Relaxed structures: MgF2

In MgF2, every Mg atom was replaced by Zn or Pd. Each began in the structure of MgF2, and the atoms and the lattice relaxed within its symmetry.

MgF2 (P42/mnm), relaxed in optB88-vdW (CP2K):
{"group": "P4_2/mnm", "cell": {"a": 4.672, "c": 3.131}, "sites": [["F", "4f", 0.1957, 0.8043, 0.5], ["Mg", "2a", 0, 0, 0]]}

ZnF2 (P42/mnm), relaxed in optB88-vdW (CP2K):
{"group": "P4_2/mnm", "cell": {"a": 4.754, "c": 3.199}, "sites": [["F", "4f", 0.1961, 0.8039, 0.5], ["Zn", "2a", 0, 0, 0]]}

PdF2 (P42/mnm), relaxed in PBEsol (VASP):
{"group": "P4_2/mnm", "cell": {"a": 4.811, "c": 3.462}, "sites": [["F", "4f", 0.1943, 0.8057, 0.5], ["Pd", "2a", 0, 0, 0]]}

PdF2 (P42/mnm), relaxed in optB88-vdW (CP2K):
{"group": "P4_2/mnm", "cell": {"a": 4.859, "c": 3.558}, "sites": [["F", "4f", 0.1945, 0.8055, 0.5], ["Pd", "2a", 0, 0, 0]]}

ZnF2 (P42/mnm), held on the lattice of MgF2, relaxed in PBE (Quantum ESPRESSO):
{"group": "P4_2/mnm", "cell": {"a": 4.698, "c": 3.094}, "sites": [["F", "4f", 0.1982, 0.8018, 0.5], ["Zn", "2a", 0, 0, 0]]}

ZnF2 (P42/mnm), held on the lattice of MgF2, relaxed in optB88-vdW (CP2K):
{"group": "P4_2/mnm", "cell": {"a": 4.672, "c": 3.131}, "sites": [["F", "4f", 0.1972, 0.8028, 0.5], ["Zn", "2a", 0, 0, 0]]}
